Relaxed structures: TiNbGeSi3

Films of TiNbGeSi3 with (100) faces were cut to different thicknesses. Each has the bulk's composition, and bare surfaces. Indices refer to the conventional cell of the ordered crystal (C2). The in-plane lattice was held at the bulk's, and all atoms relaxed.

The (100) surface of TiNbGeSi3 (C2), 4.2 Å film, relaxed in PBEsol (GPAW):
12
Lattice="8.335 0 0 0 4.954 0 0 0 15.1083" pbc="T T F"
Ge 4.572 4.365 6.103
Si 5.944 1.624 6.264
Si 2.571 1.123 6.503
Si 7.777 3.539 6.631
Ti 1.999 3.604 6.801
Nb 0.058 1.047 7.059
Nb 4.225 2.468 8.049
Ti 6.166 4.864 8.307
Si 3.61 4.929 8.478
Si 6.738 2.392 8.606
Si 1.776 1.89 8.844
Ge 0.405 4.104 9.005

The (100) surface of TiNbGeSi3 (C2), 6.3 Å film, relaxed in PBEsol (GPAW):
18
Lattice="8.335 0 0 0 4.954 0 0 0 17.2166" pbc="T T F"
Ge 4.707 3.88 6.376
Si 2.716 1.158 6.528
Ti 2.009 3.613 6.539
Si 7.661 3.675 6.454
Nb 0.043 1.189 6.569
Si 5.76 1.449 6.577
Si 1.366 2.343 8.608
Nb 4.175 2.343 8.608
Si 7.064 2.343 8.608
Ge 0.726 4.82 8.608
Si 3.425 4.82 8.608
Ti 6.216 4.82 8.608
Si 5.76 3.237 10.639
Nb 0.043 3.497 10.648
Ti 2.009 1.073 10.678
Si 2.716 3.528 10.689
Ge 4.707 0.806 10.841
Si 7.661 1.011 10.763

The (100) surface of TiNbGeSi3 (C2), 8.4 Å film, relaxed in PBEsol (GPAW):
24
Lattice="8.335 0 0 0 4.954 0 0 0 19.3248" pbc="T T F"
Ge 4.68 3.998 6.299
Si 2.663 1.153 6.533
Si 5.796 1.537 6.478
Si 7.724 3.639 6.516
Ti 2.002 3.611 6.61
Nb 0.05 1.157 6.657
Nb 4.179 2.366 8.462
Ti 6.226 4.818 8.492
Si 7.029 2.348 8.606
Si 3.392 4.835 8.568
Si 1.372 2.264 8.682
Ge 0.732 4.732 8.705
Ge 4.899 1.126 10.62
Si 5.539 3.593 10.643
Si 2.861 3.51 10.719
Ti 2.059 1.039 10.833
Si 7.559 1.023 10.757
Nb 0.011 3.491 10.863
Ti 6.169 2.247 12.715
Nb 4.217 4.7 12.668
Si 3.556 2.218 12.808
Si 1.628 4.32 12.847
Si 6.83 4.704 12.791
Ge 0.512 1.859 13.026
